Computed properties of Sr5Sb2OTe (P4/mmm)

This crystal was derived from Ba5Sb2OSe (P4/mmm) by replacing Se by Te, then replacing Ba by Sr.

The DFT code relaxed the cell in r2SCAN, with the DFT code's soft PAW datasets, plane waves to 500 eV, Gaussian smearing of 0.1 eV. That geometry also served for the hybrid DD-RSH-CAM+SOC. A copy was also relaxed with the hybrid HSE06 and PBEsol.

Computing times, on virtual CPUs of a shared AMD EPYC server
Method | k-points | One run
r2SCAN | 7×7×3 | 57 s on 1 CPU
PBEsol | 7×7×3 | 41 s on 1 CPU
r2SCAN+rVV10 | 7×7×3 | 27 s on 1 CPU
DD-RSH-CAM+SOC | 4×4×2 | 2.4 min on 6 CPUs
HSE06 | 7×7×3 | 36 s on 6 CPUs
One run is the wall time to compute the 9-atom cell from scratch, at fixed geometry with those k-points, plus any analysis of its bands, orbitals and charges, which differs between methods. One run of DD-RSH-CAM+SOC leaves out the run for its permittivity.

DD-RSH-CAM is a range-separated dielectric-dependent hybrid on PBE, with full exact exchange at short range and a share 1/ε∞ at long range. Its range is here the published mean, and isn't fitted. By the cell's electronic permittivity in r2SCAN, 1/ε∞ is 14.9%.

Property | Method and value
Band gap (eV) | r2SCAN gives 1.28, HSE06 gives 1.51, PBEsol gives 0.80, DD-RSH-CAM+SOC gives 1.52
Formation energy (eV/atom) | r2SCAN gives −1.849, HSE06 gives −1.733, PBEsol gives −1.625
Volume per atom (Å³) | r2SCAN gives 32.65, HSE06 gives 32.53, PBEsol gives 31.50
Bulk modulus (GPa) | HSE06 gives 40, PBEsol gives 41
Harmonic-mean electron mass (m_e) | r2SCAN gives 0.263, HSE06 gives 0.255, PBEsol gives 0.213
Harmonic-mean hole mass (m_e) | r2SCAN gives 0.28, HSE06 gives 0.26, PBEsol gives 0.21
Shear modulus (GPa) | HSE06 gives 26, PBEsol gives 25

In r2SCAN the gap is direct; the valence edge is mainly Sb p; the conduction edge is mainly Sr d and Sr s.

At 0 K, r2SCAN finds no imaginary vibration at the zone centre, though the machine-learned potential SevenNet-0 finds a vibration that is very soft or unstable.

The crystal is tetragonal (P4/mmm). Its primitive cell in extended XYZ format, in Å:
9
Lattice="4.937 0 0 0 4.937 0 0 0 12.0539" pbc="T T T"
O 2.469 2.469 6.027
Te 2.469 2.469 0
Sb 0 0 3.589
Sb 0 0 8.465
Sr 0 0 0
Sr 0 2.469 6.027
Sr 2.469 0 6.027
Sr 2.469 2.469 3.199
Sr 2.469 2.469 8.855